Trigonal NaLiTa2Se6 from first principles

NaLiTa2Se6 was derived from KLiTa2O6 (R3; itself made from LiTaO3 by substitution) by replacing K by Na, then replacing O by Se.

Structure relaxed by PBE in the program VASP. Also run on that structure: the hybrid HSE06@PBE (GPAW) and r2SCAN (VASP). Relaxed separately: the machine-learned potential MACE-MPA-0.

Computing times, on virtual CPUs of a shared server
Method | k-points | One run
PBE (VASP) | 5×5×5 | not given
r2SCAN (VASP) | 5×5×5 | not given
HSE06@PBE (GPAW) | 3×3×3 | 2.9 min on 4 CPUs
MACE-MPA-0 | n/a | under 1 s on 1 CPU
One run is the wall time to compute the 10-atom cell from scratch, at fixed geometry with those k-points, plus any analysis of its bands, orbitals and charges, which differs between methods.

In PBE, the valence edge lies off the points of symmetry and was only roughly located, which at times puts the hole mass 10% or more off.

Trigonal, R3 (No. 146, hexagonal axes), with a = 6.835 Å, c = 17.601 Å
Li 3a (0, 0, 0.2078)
Se 9b (0.2710, 0.3276, 0.1004), 9b (0.3685, 0.0026, 0.2645)
Na 3a (0, 0, 0.7174)
Ta 3a (0, 0, 0.0004), 3a (0, 0, 0.5032)

Na has 6 Se at 2.82 to 3.03 Å; Li has 6 Se at 2.70 to 2.81 Å; Ta has 6 Se at 2.46 to 2.75 Å.

At 0 K, PBE finds it unstable against strain.

Property | Method and value
Band gap (eV) | PBE gives 0.67, HSE06@PBE gives 1.40, r2SCAN gives 0.85
Formation energy (eV/atom) | PBE gives −0.730, MACE-MPA-0 gives −0.708
Volume per atom (Å³) | PBE gives 23.74, MACE-MPA-0 gives 24.03
Harmonic-mean hole mass (m_e) | PBE gives 0.58, r2SCAN gives 0.62
Highest TO phonon at Γ (cm⁻¹) | PBE gives 265, MACE-MPA-0 gives 259

In PBE the valence edge is mainly Se p; the conduction edge is mainly Ta d. Local-orbital LDA in the program SIESTA disagrees on the harmonic-mean hole mass, giving 0.33 m_e.